Relaxed structures: WNbS4

In WNbS4, one Nb atom in 4 was replaced by Fe or Re. All runs used one cell of 24 atoms, in which the atoms and the lattice relaxed.

Fe substituting for Nb in WNbS4 (P-6m2), 1 in 4, relaxed in r2SCAN+D3(BJ) (VASP):
{"group": "P-6m2", "cell": {"a": 6.416, "c": 12.217}, "sites": [["Fe", "1a", 0, 0, 0], ["Nb", "3j", 0.0007, 0.5004, 0], ["S", "2g", 0, 0, 0.3736], ["S", "2h", "1/3", "2/3", 0.1299], ["S", "6n", 0.3165, 0.1582, 0.1241], ["S", "6n", 0.5, 0, 0.3734], ["W", "1d", "1/3", "2/3", 0.5], ["W", "3k", 0.3332, 0.1666, 0.5]]}

Fe substituting for Nb in WNbS4 (P-6m2), 1 in 4, relaxed in rev-vdW-DF2 (VASP):
{"group": "P-6m2", "cell": {"a": 6.411, "c": 12.202}, "sites": [["Fe", "1a", 0, 0, 0], ["Nb", "3j", 0.0015, 0.5007, 0], ["S", "2g", 0, 0, 0.3721], ["S", "2h", "1/3", "2/3", 0.1314], ["S", "6n", 0.3164, 0.1582, 0.1255], ["S", "6n", 0.5, 0, 0.3718], ["W", "1d", "1/3", "2/3", 0.5], ["W", "3k", 0.3332, 0.1666, 0.5]]}

Re substituting for Nb in WNbS4 (P-6m2), 1 in 4, relaxed in r2SCAN+D3(BJ) (VASP):
{"group": "P-6m2", "cell": {"a": 6.437, "c": 12.258}, "sites": [["Nb", "3j", 0.0108, 0.5054, 0], ["Re", "1a", 0, 0, 0], ["S", "2g", 0, 0, 0.3742], ["S", "2h", "1/3", "2/3", 0.133], ["S", "6n", 0, 0.5, 0.3742], ["S", "6n", 0.3286, 0.1643, 0.1259], ["W", "1d", "1/3", "2/3", 0.5], ["W", "3k", 0.3332, 0.1666, 0.5]]}

Re substituting for Nb in WNbS4 (P-6m2), 1 in 4, relaxed in rev-vdW-DF2 (VASP):
{"group": "P-6m2", "cell": {"a": 6.436, "c": 12.234}, "sites": [["Nb", "3j", 0.0097, 0.5049, 0], ["Re", "1a", 0, 0, 0], ["S", "2g", 0, 0, 0.3726], ["S", "2h", "1/3", "2/3", 0.134], ["S", "6n", 0, 0.5, 0.3726], ["S", "6n", 0.3287, 0.1643, 0.1276], ["W", "1d", "1/3", "2/3", 0.5], ["W", "3k", 0.3332, 0.1666, 0.5]]}
